Relaxed structures: Ti2PtPdSi2

In Ti2PtPdSi2, one Si atom in 8 (next to 1 Pd, 3 Pt and 5 Ti) was replaced by Al, Ga or As. All runs used one cell of 24 atoms, in which the atoms and the lattice relaxed.

Ti2PtPdSi2 (Pmn21), relaxed in PBE (VASP):
{"group": "Pmn2_1", "cell": {"a": 3.806, "b": 6.361, "c": 7.411}, "sites": [["Pd", "2a", 0, 0.3965, 0.0637], ["Pt", "2a", 0, 0.8982, 0.437], ["Si", "2a", 0, 0.0045, 0.1243], ["Si", "2a", 0, 0.5069, 0.3748], ["Ti", "2a", 0, 0.279, 0.676], ["Ti", "2a", 0, 0.7777, 0.8242]]}

Al substituting for Si (next to 1 Pd, 3 Pt and 5 Ti) in Ti2PtPdSi2 (Pmn21), 1 in 8, relaxed in PBE (VASP):
24
Lattice="-3.8155 6.3643 0.0002 -3.8155 -6.3643 -0.0002 3.8155 0.0002 7.4472" pbc="T T T"
Pd -3.821 -3.828 0.479
Pd -3.81 2.536 0.479
Si -3.816 0.036 0.927
Si 0.001 0.036 0.927
Ti -5.723 -1.776 1.294
Ti -1.908 -1.773 1.308
Ti -1.908 -4.953 2.415
Ti -1.908 1.425 2.375
Si -3.815 -3.121 2.789
Si -3.816 3.243 2.789
Pt -3.844 -0.644 3.244
Pt 0.028 -0.644 3.244
Pd -1.908 -2.548 4.188
Pd -1.908 3.817 4.199
Si 1.908 -0.041 4.646
Al -1.908 -0.062 4.657
Ti -3.852 1.8 5.044
Ti 0.037 1.8 5.044
Ti 0.043 -1.424 6.159
Ti -0.043 4.94 6.159
Si -1.908 -3.209 6.512
Si -1.908 3.1 6.509
Pt 1.908 0.643 6.976
Pt -1.908 0.651 7.003

Ga substituting for Si (next to 1 Pd, 3 Pt and 5 Ti) in Ti2PtPdSi2 (Pmn21), 1 in 8, relaxed in PBE (VASP):
24
Lattice="-3.8153 6.3591 0.0083 -3.8153 -6.3591 -0.0083 3.8153 0.0098 7.4562" pbc="T T T"
Pd -3.829 -3.82 0.478
Pd -3.802 2.539 0.486
Si -3.808 0.032 0.922
Si -0.008 0.032 0.922
Ti -5.723 -1.779 1.302
Ti -1.908 -1.777 1.302
Ti -1.908 -4.948 2.411
Ti -1.908 1.412 2.387
Si -3.819 -3.122 2.792
Si -3.811 3.237 2.8
Pt -3.852 -0.649 3.224
Pt 0.037 -0.649 3.224
Pd -1.908 -2.551 4.18
Pd -1.908 3.813 4.217
Si 1.908 -0.043 4.65
Ga -1.908 0.002 4.671
Ti -3.85 1.797 5.059
Ti 0.034 1.797 5.059
Ti 0.017 -1.406 6.151
Ti -0.017 4.953 6.159
Si -1.908 -3.199 6.51
Si -1.908 3.118 6.528
Pt 1.908 0.652 6.979
Pt -1.908 0.674 7.064

As substituting for Si (next to 1 Pd, 3 Pt and 5 Ti) in Ti2PtPdSi2 (Pmn21), 1 in 8, relaxed in PBE (VASP):
24
Lattice="-3.8208 6.3671 0.0145 -3.8208 -6.3671 -0.0145 3.8208 0.0171 7.4377" pbc="T T T"
Pd -3.838 -3.829 0.466
Pd -3.804 2.538 0.481
Si -3.798 0.022 0.911
Si -0.023 0.022 0.911
Ti -5.731 -1.783 1.313
Ti -1.91 -1.788 1.287
Ti -1.91 -4.944 2.404
Ti -1.91 1.41 2.4
Si -3.832 -3.156 2.781
Si -3.809 3.211 2.796
Pt -3.864 -0.669 3.199
Pt 0.043 -0.669 3.199
Pd -1.91 -2.542 4.152
Pd -1.91 3.836 4.213
Si 1.91 -0.029 4.647
As -1.91 0.042 4.682
Ti -3.857 1.803 5.046
Ti 0.036 1.803 5.046
Ti -0.017 -1.392 6.122
Ti 0.017 4.975 6.137
Si -1.91 -3.199 6.49
Si -1.91 3.167 6.521
Pt 1.91 0.674 6.963
Pt -1.91 0.703 7.087
